Relaxed structures: Ir3ZnGa2

In Ir3ZnGa2, one Zn atom in 4 was replaced by Mg, Ni or Cd. All runs used one cell of 24 atoms, in which the atoms and the lattice relaxed.

Ir3ZnGa2 (P4/mmm), relaxed in HSE06:
{"group": "P4/mmm", "cell": {"a": 3.014, "c": 9.029}, "sites": [["Ga", "2h", 0.5, 0.5, 0.171], ["Ir", "1a", 0, 0, 0], ["Ir", "2g", 0, 0, 0.3287], ["Zn", "1d", 0.5, 0.5, 0.5]]}

Mg substituting for Zn in Ir3ZnGa2 (P4/mmm), 1 in 4, relaxed in r2SCAN:
{"group": "I4/mmm", "cell": {"a": 6.043, "c": 18.1}, "sites": [["Ga", "4e", 0, 0, 0.1663], ["Ga", "4e", 0, 0, 0.3371], ["Ga", "8g", 0, 0.5, 0.1646], ["Ir", "8f", 0.25, 0.25, 0.25], ["Ir", "16m", 0.247, 0.247, 0.0861], ["Mg", "2b", 0, 0, 0.5], ["Zn", "2a", 0, 0, 0], ["Zn", "4c", 0, 0.5, 0]]}

Mg substituting for Zn in Ir3ZnGa2 (P4/mmm), 1 in 4, relaxed in PBEsol:
{"group": "I4/mmm", "cell": {"a": 6.028, "c": 18.053}, "sites": [["Ga", "4e", 0, 0, 0.1664], ["Ga", "4e", 0, 0, 0.3372], ["Ga", "8g", 0, 0.5, 0.1646], ["Ir", "8f", 0.25, 0.25, 0.25], ["Ir", "16m", 0.2467, 0.2467, 0.086], ["Mg", "2b", 0, 0, 0.5], ["Zn", "2a", 0, 0, 0], ["Zn", "4c", 0, 0.5, 0]]}

Mg substituting for Zn in Ir3ZnGa2 (P4/mmm), 1 in 4, relaxed in HSE06:
{"group": "I4/mmm", "cell": {"a": 6.038, "c": 18.097}, "sites": [["Ga", "4e", 0, 0, 0.1662], ["Ga", "4e", 0, 0, 0.3368], ["Ga", "8g", 0, 0.5, 0.1647], ["Ir", "8f", 0.25, 0.25, 0.25], ["Ir", "16m", 0.2475, 0.2475, 0.0865], ["Mg", "2b", 0, 0, 0.5], ["Zn", "2a", 0, 0, 0], ["Zn", "4c", 0, 0.5, 0]]}

Ni substituting for Zn in Ir3ZnGa2 (P4/mmm), 1 in 4, spin-polarized, relaxed in r2SCAN:
{"group": "I4/mmm", "cell": {"a": 6.023, "c": 18.011}, "sites": [["Ga", "4e", 0, 0, 0.164], ["Ga", "4e", 0, 0, 0.3358], ["Ga", "8g", 0, 0.5, 0.1643], ["Ir", "8f", 0.25, 0.25, 0.25], ["Ir", "16m", 0.2482, 0.2482, 0.4158], ["Ni", "2b", 0, 0, 0.5], ["Zn", "2a", 0, 0, 0], ["Zn", "4c", 0, 0.5, 0]]}

Ni substituting for Zn in Ir3ZnGa2 (P4/mmm), 1 in 4, spin-polarized, relaxed in PBEsol:
{"group": "I4/mmm", "cell": {"a": 6.004, "c": 17.965}, "sites": [["Ga", "4e", 0, 0, 0.1636], ["Ga", "4e", 0, 0, 0.3355], ["Ga", "8g", 0, 0.5, 0.1644], ["Ir", "8f", 0.25, 0.25, 0.25], ["Ir", "16m", 0.2474, 0.2474, 0.416], ["Ni", "2b", 0, 0, 0.5], ["Zn", "2a", 0, 0, 0], ["Zn", "4c", 0, 0.5, 0]]}

Ni substituting for Zn in Ir3ZnGa2 (P4/mmm), 1 in 4, spin-polarized, relaxed in HSE06:
{"group": "I4/mmm", "cell": {"a": 6.025, "c": 17.997}, "sites": [["Ga", "4e", 0, 0, 0.1644], ["Ga", "4e", 0, 0, 0.336], ["Ga", "8g", 0, 0.5, 0.1643], ["Ir", "8f", 0.25, 0.25, 0.25], ["Ir", "16m", 0.249, 0.249, 0.4151], ["Ni", "2b", 0, 0, 0.5], ["Zn", "2a", 0, 0, 0], ["Zn", "4c", 0, 0.5, 0]]}

Cd substituting for Zn in Ir3ZnGa2 (P4/mmm), 1 in 4, relaxed in r2SCAN:
{"group": "I4/mmm", "cell": {"a": 6.056, "c": 18.268}, "sites": [["Cd", "2b", 0, 0, 0.5], ["Ga", "4e", 0, 0, 0.1675], ["Ga", "4e", 0, 0, 0.3359], ["Ga", "8g", 0, 0.5, 0.1653], ["Ir", "8f", 0.25, 0.25, 0.25], ["Ir", "16m", 0.2446, 0.2446, 0.0881], ["Zn", "2a", 0, 0, 0], ["Zn", "4c", 0, 0.5, 0]]}

Cd substituting for Zn in Ir3ZnGa2 (P4/mmm), 1 in 4, relaxed in PBEsol:
{"group": "I4/mmm", "cell": {"a": 6.04, "c": 18.209}, "sites": [["Cd", "2b", 0, 0, 0.5], ["Ga", "4e", 0, 0, 0.1675], ["Ga", "4e", 0, 0, 0.336], ["Ga", "8g", 0, 0.5, 0.1653], ["Ir", "8f", 0.25, 0.25, 0.25], ["Ir", "16m", 0.2446, 0.2446, 0.0877], ["Zn", "2a", 0, 0, 0], ["Zn", "4c", 0, 0.5, 0]]}

Cd substituting for Zn in Ir3ZnGa2 (P4/mmm), 1 in 4, relaxed in HSE06:
{"group": "I4/mmm", "cell": {"a": 6.051, "c": 18.271}, "sites": [["Cd", "2b", 0, 0, 0.5], ["Ga", "4e", 0, 0, 0.1674], ["Ga", "4e", 0, 0, 0.3356], ["Ga", "8g", 0, 0.5, 0.1654], ["Ir", "8f", 0.25, 0.25, 0.25], ["Ir", "16m", 0.245, 0.245, 0.0886], ["Zn", "2a", 0, 0, 0], ["Zn", "4c", 0, 0.5, 0]]}
